Relaxed structures: Nb10Ge7

One point defect at a time was put into Nb10Ge7: Nb vacancy (site 1 of 3); Nb vacancy (site 3 of 3); H interstitial. The perfect cell has 34 atoms. Its lattice was held, and the atoms relaxed.

A neutral Nb vacancy (site 1 of 3) in Nb10Ge7 (P-31m), 34-atom cell, relaxed in r2SCAN (doubtful: the result may have an error that comes from the set-up or the analysis):
{"group": "P312", "cell": {"a": 7.807, "c": 10.78}, "sites": [["Ge", "1a", 0, 0, 0], ["Ge", "1b", 0, 0, 0.5], ["Ge", "6l", 0.0016, 0.3935, 0.3768], ["Ge", "6l", 0.0097, 0.4005, 0.8832], ["Nb", "1d", "1/3", "2/3", 0.5], ["Nb", "1e", "2/3", "1/3", 0], ["Nb", "1f", "2/3", "1/3", 0.5], ["Nb", "2h", "1/3", "2/3", 0.2421], ["Nb", "2i", "2/3", "1/3", 0.2494], ["Nb", "6l", 0.2607, 0.006, 0.1411], ["Nb", "6l", 0.2614, 0.0013, 0.639]]}

A neutral Nb vacancy (site 1 of 3) in Nb10Ge7 (P-31m), 34-atom cell, relaxed in PBEsol (doubtful: the result may have an error that comes from the set-up or the analysis):
{"group": "P312", "cell": {"a": 7.754, "c": 10.706}, "sites": [["Ge", "1a", 0, 0, 0], ["Ge", "1b", 0, 0, 0.5], ["Ge", "6l", 0.0015, 0.3929, 0.3772], ["Ge", "6l", 0.0106, 0.4005, 0.8841], ["Nb", "1d", "1/3", "2/3", 0.5], ["Nb", "1e", "2/3", "1/3", 0], ["Nb", "1f", "2/3", "1/3", 0.5], ["Nb", "2h", "1/3", "2/3", 0.2423], ["Nb", "2i", "2/3", "1/3", 0.2492], ["Nb", "6l", 0.2615, 0.0066, 0.1408], ["Nb", "6l", 0.2621, 0.0012, 0.6389]]}

A neutral Nb vacancy (site 3 of 3) in Nb10Ge7 (P-31m), 34-atom cell, relaxed in r2SCAN (doubtful: the result may have an error that comes from the set-up or the analysis):
33
Lattice="7.807 0 0 -3.9035 6.7611 0 0 0 10.7799" pbc="T T T"
Ge 0.27 0 0.237
Ge 4.627 0 1.276
Ge 1.514 2.482 1.328
Ge -2.39 4.28 1.328
Nb 6.719 1.758 1.444
Nb 2.815 5.003 1.444
Nb 3.874 2.267 2.681
Nb -0.03 4.494 2.681
Nb 5.718 0 3.837
Ge 2.976 0 4.016
Nb 1.027 1.833 3.97
Nb 4.93 4.928 3.97
Ge 6.269 2.623 4.055
Ge 2.366 4.138 4.055
Ge 7.783 0 5.342
Nb 3.901 2.242 5.389
Nb -0.003 4.519 5.389
Ge 1.523 2.637 6.712
Ge -2.381 4.124 6.712
Nb 2.043 0 6.821
Ge 4.757 0 6.765
Nb 6.772 1.765 6.847
Nb 2.868 4.996 6.847
Nb 3.912 2.273 8.071
Nb 0.008 4.488 8.071
Nb 1.049 1.747 9.328
Nb -2.855 5.014 9.328
Ge 3.093 0 9.409
Nb 5.844 0 9.406
Ge -1.509 2.621 9.446
Ge 2.394 4.14 9.446
Nb 3.922 2.317 10.769
Nb 0.018 4.444 10.769

A neutral Nb vacancy (site 3 of 3) in Nb10Ge7 (P-31m), 34-atom cell, relaxed in PBEsol (doubtful: the result may have an error that comes from the set-up or the analysis):
33
Lattice="7.754 0 0 -3.877 6.7152 0 0 0 10.7058" pbc="T T T"
Ge 0.302 0 0.268
Ge 4.586 0 1.27
Ge 1.501 2.457 1.313
Ge -2.376 4.258 1.313
Nb 6.658 1.753 1.418
Nb 2.781 4.963 1.418
Nb 3.851 2.262 2.661
Nb -0.026 4.453 2.661
Nb 5.67 0 3.822
Nb 1.023 1.824 3.946
Nb 4.9 4.891 3.946
Ge 2.957 0 3.973
Ge 6.231 2.599 4.027
Ge 2.354 4.116 4.027
Ge 7.729 0 5.305
Nb 3.873 2.227 5.348
Nb -0.004 4.488 5.348
Ge 4.729 0 6.714
Ge 1.513 2.62 6.662
Ge -2.364 4.096 6.662
Nb 2.03 0 6.776
Nb 6.729 1.756 6.801
Nb 2.852 4.959 6.801
Nb 3.886 2.253 8.015
Nb 0.009 4.462 8.015
Nb 1.032 1.73 9.26
Nb -2.845 4.985 9.26
Ge 3.075 0 9.357
Nb 5.816 0 9.357
Ge -1.503 2.608 9.383
Ge 2.374 4.107 9.383
Nb 3.893 2.304 10.696
Nb 0.016 4.411 10.696

A neutral H interstitial in Nb10Ge7 (P-31m), 34-atom cell, relaxed in r2SCAN:
{"group": "P-31m", "cell": {"a": 7.807, "c": 10.78}, "sites": [["Ge", "2e", 0, 0, 0.2451], ["Ge", "6k", 0, 0.3901, 0.127], ["Ge", "6k", 0, 0.3949, 0.6276], ["H", "1b", 0, 0, 0.5], ["Nb", "2c", "1/3", "2/3", 0], ["Nb", "2d", "1/3", "2/3", 0.5], ["Nb", "4h", "1/3", "2/3", 0.2495], ["Nb", "6k", 0, 0.258, 0.3873], ["Nb", "6k", 0, 0.2653, 0.8852]]}

A neutral H interstitial in Nb10Ge7 (P-31m), 34-atom cell, relaxed in PBEsol:
{"group": "P-31m", "cell": {"a": 7.754, "c": 10.706}, "sites": [["Ge", "2e", 0, 0, 0.245], ["Ge", "6k", 0, 0.3898, 0.1274], ["Ge", "6k", 0, 0.3945, 0.6277], ["H", "1b", 0, 0, 0.5], ["Nb", "2c", "1/3", "2/3", 0], ["Nb", "2d", "1/3", "2/3", 0.5], ["Nb", "4h", "1/3", "2/3", 0.2495], ["Nb", "6k", 0, 0.2582, 0.387], ["Nb", "6k", 0, 0.2656, 0.8853]]}
